Monoclinic Fe5PtNi4 from first principles

The starting structure is that of NiFe (P4/mmm), with 1/5 of the Ni replaced by Pt in one ordered arrangement.

How was it computed?
Structure relaxed by PBE in the program VASP. Relaxed separately: the machine-learned potential MACE-MPA-0.

Computing times, on virtual CPUs of a shared server
Method | k-points | One run
PBE (VASP) | 7×12×3 | 3.8 min on 8 CPUs
MACE-MPA-0 | n/a | under 1 s on 1 CPU
One run is the wall time to compute the 10-atom cell from scratch, at fixed geometry with those k-points, plus any analysis of its bands, orbitals and charges, which differs between methods.

The density of states is a broadened average over interpolated bands, and can be 20% or more from the value at the Fermi level itself. The spins were started parallel, and another order may lie lower. The k-mesh alone can make changes of about 3% in the density of states, so its trend here is hardly resolved.

Where are the atoms?
Monoclinic, P2/m (No. 10), with a = 4.447 Å, b = 2.579 Å, c = 10.519 Å, β = 98.5°
Fe 2m (0.302, 0, 0.4011), 2m (0.104, 0, 0.7908), 1d (1/2, 0, 0)
Ni 2n (0.199, 1/2, 0.5969), 2n (0.405, 1/2, 0.2061)
Pt 1b (0, 1/2, 0)

What is known of its stability?
At 0 K, MACE-MPA-0 finds no imaginary vibration in a supercell of 80 atoms.

What does the calculation predict?
Property | Method and value
Formation energy (eV/atom) | PBE gives −0.080, MACE-MPA-0 gives −0.069
Bulk modulus (GPa) | MACE-MPA-0 gives 184
Density of states within 0.4 eV of E_F (states/eV per atom) | PBE gives 0.78